CaLaAuZn (F-43m)

The starting structure is a calculated one from the Open Quantum Materials Database.

Our DFT code relaxed the cell in r2SCAN, with our DFT code's soft PAW datasets, plane waves to 500 eV, Gaussian smearing of 0.1 eV. That geometry also served for the hybrid HSE06 (our DFT code) and the hybrid HISS+SOC (our DFT code). A copy was also relaxed with PBEsol (our DFT code).

Computing times, on virtual CPUs of a shared AMD EPYC server
Method | k-points | One run
r2SCAN (our DFT code) | 8×8×8 | 23 s on 1 CPU
r2SCAN (VASP) | 8×8×8 | not given
PBEsol (our DFT code) | 8×8×8 | 18 s on 1 CPU
OFR2 (VASP) | 8×8×8 | not given
r2SCAN+SOC (our DFT code) | 8×8×8 | 46 s on 1 CPU
HISS+SOC (our DFT code) | 8×8×8 | 2.5 min on 16 CPUs
HSE06 (our DFT code) | 8×8×8 | 41 s on 6 CPUs
One run is the wall time to compute the 4-atom cell from scratch, at fixed geometry with those k-points, plus any analysis of its bands, orbitals and charges, which differs between methods.

The Fermi velocity is from interpolated bands, which at times puts it 10 to 20% too low. HSE06 tends to make a metal's bands too wide and its moments too large, so a GGA is often nearer to measurement. HISS+SOC tends to make a metal's bands too wide and its moments too large, so a GGA is often nearer to measurement. HISS is a doubly range-separated hybrid on PBE, with exact exchange only at middle range. The density of states is a broadened average over interpolated bands, and can be 20% or more from the value at the Fermi level itself.

Property | Method and value
Formation energy (eV/atom) | r2SCAN gives −0.586, PBEsol gives −0.523
Volume per atom (Å³) | r2SCAN gives 25.26, PBEsol gives 24.31
Bulk modulus (GPa) | PBEsol gives 58
Density of states at E_F (states/eV per atom) | r2SCAN gives 0.66, HSE06 gives 0.58, PBEsol gives 0.65, HISS+SOC gives 0.54
Shear modulus (GPa) | PBEsol gives 25
Debye temperature from elasticity (K) | PBEsol gives 209
Highest phonon at Γ (cm⁻¹) | PBEsol gives 173
Mean Fermi velocity (10⁵ m/s) | r2SCAN gives 4.4, HSE06 gives 4.8, PBEsol gives 4.1, HISS+SOC gives 4.6

It has no band gap in r2SCAN. It has none in HISS+SOC or HSE06 either.

At 0 K, PBEsol finds no imaginary vibration at the zone centre.

The crystal is cubic (F-43m). Its primitive cell in POSCAR format:
CaLaAuZn
1.0
0 3.6966 3.6966
3.6966 0 3.6966
3.6966 3.6966 0
Ca Zn La Au
1 1 1 1
Direct
0 0 0
0.25 0.25 0.25
0.5 0.5 0.5
0.75 0.75 0.75